Ga5Al3N4As4 (R3m)

This crystal was built from Ga5Al3N4P4 (R3m; itself made from GaP by substitution) by replacing P by As.

r2SCAN: meta-GGA DFT (VASP), gave the structure
PBEsol: plane-wave DFT (VASP), relaxed for itself
SevenNet-0: machine-learned potential, relaxed for itself

Computing times, on virtual CPUs of a shared Intel Xeon server
Method | k-points | One run
r2SCAN (VASP) | 10×10×10 | 4.2 min on 16 CPUs
PBEsol (VASP) | 10×10×10 | 3.8 min on 8 CPUs
SevenNet-0 | n/a | under 1 s on 1 CPU
One run is the wall time to compute the 16-atom cell from scratch, at fixed geometry with those k-points, plus any analysis of its bands, orbitals and charges, which differs between methods.

The density of states is a broadened average over interpolated bands, and can be 20% or more from the value at the Fermi level itself.

data_Ga5Al3N4As4
_symmetry_space_group_name_H-M 'R3m'
_symmetry_Int_Tables_number 160
_cell_length_a 3.584
_cell_length_b 3.584
_cell_length_c 71.275
_cell_angle_alpha 90
_cell_angle_beta 90
_cell_angle_gamma 120
loop_
_atom_site_label
_atom_site_fract_x
_atom_site_fract_y
_atom_site_fract_z
N1 0 0 0.9724
N2 0 0 0.604
N3 0 0 0.7092
N4 0 0 0.3407
Al1 0 0 0.264
Al2 0 0 0.8817
Al3 0 0 0.7354
As1 0 0 0.2298
As2 0 0 0.8475
As3 0 0 0.4656
As4 0 0 0.084
Ga1 0 0 0.9997
Ga2 0 0 0.6316
Ga3 0 0 0.4993
Ga4 0 0 0.1173
Ga5 0 0 0.3678

At 0 K, SevenNet-0 finds no imaginary vibration in a supercell of 64 atoms.

Property | r2SCAN | PBEsol | SevenNet-0
Formation energy (eV/atom) | −0.345 | −0.248 | −0.263
Volume per atom (Å³) | 16.52 | 16.45 | 16.55
Bulk modulus (GPa) | n/a | n/a | 77
Density of states within 0.4 eV of E_F (states/eV per atom) | 0.06 | 0.10 | n/a

It has no band gap in r2SCAN.